Relaxed structures: Zn4O3S

In Zn4O3S, one S atom in 4 was replaced by Cl, As or Se. All runs used one cell of 32 atoms, in which the atoms and the lattice relaxed.

Cl substituting for S in Zn4O3S (I-42m), 1 in 4, relaxed in r2SCAN (VASP):
{"group": "I-4m2", "cell": {"a": 6.805, "c": 18.845}, "sites": [["Cl", "2b", 0, 0, 0.5], ["O", "4e", 0, 0, 0.2495], ["O", "4f", 0, 0.5, 0.5001], ["O", "16j", 0.2478, 0.2488, 0.6243], ["S", "2a", 0, 0, 0], ["S", "2c", 0, 0.5, 0.25], ["S", "2d", 0, 0.5, 0.75], ["Zn", "8i", 0, 0.2219, 0.1816], ["Zn", "8i", 0, 0.2233, 0.6821], ["Zn", "8i", 0, 0.276, 0.9313], ["Zn", "8i", 0, 0.2934, 0.4262]]}

Cl substituting for S in Zn4O3S (I-42m), 1 in 4, relaxed in PBEsol (VASP):
{"group": "I-4m2", "cell": {"a": 6.789, "c": 18.8}, "sites": [["Cl", "2b", 0, 0, 0.5], ["O", "4e", 0, 0, 0.2492], ["O", "4f", 0, 0.5, 0.5002], ["O", "16j", 0.2474, 0.2487, 0.6244], ["S", "2a", 0, 0, 0], ["S", "2c", 0, 0.5, 0.25], ["S", "2d", 0, 0.5, 0.75], ["Zn", "8i", 0, 0.2229, 0.1815], ["Zn", "8i", 0, 0.2233, 0.6826], ["Zn", "8i", 0, 0.2755, 0.9313], ["Zn", "8i", 0, 0.2925, 0.4265]]}

As substituting for S in Zn4O3S (I-42m), 1 in 4, spin-polarized, relaxed in r2SCAN (VASP):
{"group": "I-4m2", "cell": {"a": 6.765, "c": 19.043}, "sites": [["As", "2b", 0, 0, 0.5], ["O", "4e", 0, 0, 0.2528], ["O", "4f", 0, 0.5, 0.0012], ["O", "16j", 0.2458, 0.2464, 0.8735], ["S", "2a", 0, 0, 0], ["S", "2c", 0, 0.5, 0.25], ["S", "2d", 0, 0.5, 0.75], ["Zn", "8i", 0, 0.2198, 0.1841], ["Zn", "8i", 0, 0.226, 0.6809], ["Zn", "8i", 0, 0.2754, 0.9322], ["Zn", "8i", 0, 0.2809, 0.4276]]}

As substituting for S in Zn4O3S (I-42m), 1 in 4, spin-polarized, relaxed in PBEsol (VASP):
{"group": "I-4m2", "cell": {"a": 6.752, "c": 19.002}, "sites": [["As", "2b", 0, 0, 0.5], ["O", "4e", 0, 0, 0.253], ["O", "4f", 0, 0.5, 0.0011], ["O", "16j", 0.2456, 0.2462, 0.8736], ["S", "2a", 0, 0, 0], ["S", "2c", 0, 0.5, 0.25], ["S", "2d", 0, 0.5, 0.75], ["Zn", "8i", 0, 0.2199, 0.1844], ["Zn", "8i", 0, 0.2265, 0.6808], ["Zn", "8i", 0, 0.2751, 0.9324], ["Zn", "8i", 0, 0.2815, 0.4274]]}

Se substituting for S in Zn4O3S (I-42m), 1 in 4, relaxed in r2SCAN (VASP):
{"group": "I-4m2", "cell": {"a": 6.804, "c": 18.808}, "sites": [["O", "4e", 0, 0, 0.2519], ["O", "4f", 0, 0.5, 0.5002], ["O", "16j", 0.2477, 0.2478, 0.126], ["S", "2a", 0, 0, 0], ["S", "2c", 0, 0.5, 0.25], ["S", "2d", 0, 0.5, 0.75], ["Se", "2b", 0, 0, 0.5], ["Zn", "8i", 0, 0.221, 0.1834], ["Zn", "8i", 0, 0.2253, 0.6811], ["Zn", "8i", 0, 0.2756, 0.9319], ["Zn", "8i", 0, 0.2849, 0.4287]]}

Se substituting for S in Zn4O3S (I-42m), 1 in 4, relaxed in PBEsol (VASP):
{"group": "I-4m2", "cell": {"a": 6.794, "c": 18.75}, "sites": [["O", "4e", 0, 0, 0.2519], ["O", "4f", 0, 0.5, 0.0001], ["O", "16j", 0.2475, 0.2478, 0.874], ["S", "2a", 0, 0, 0], ["S", "2c", 0, 0.5, 0.25], ["S", "2d", 0, 0.5, 0.75], ["Se", "2b", 0, 0, 0.5], ["Zn", "8i", 0, 0.2214, 0.1833], ["Zn", "8i", 0, 0.2258, 0.6812], ["Zn", "8i", 0, 0.2756, 0.9322], ["Zn", "8i", 0, 0.2843, 0.4285]]}
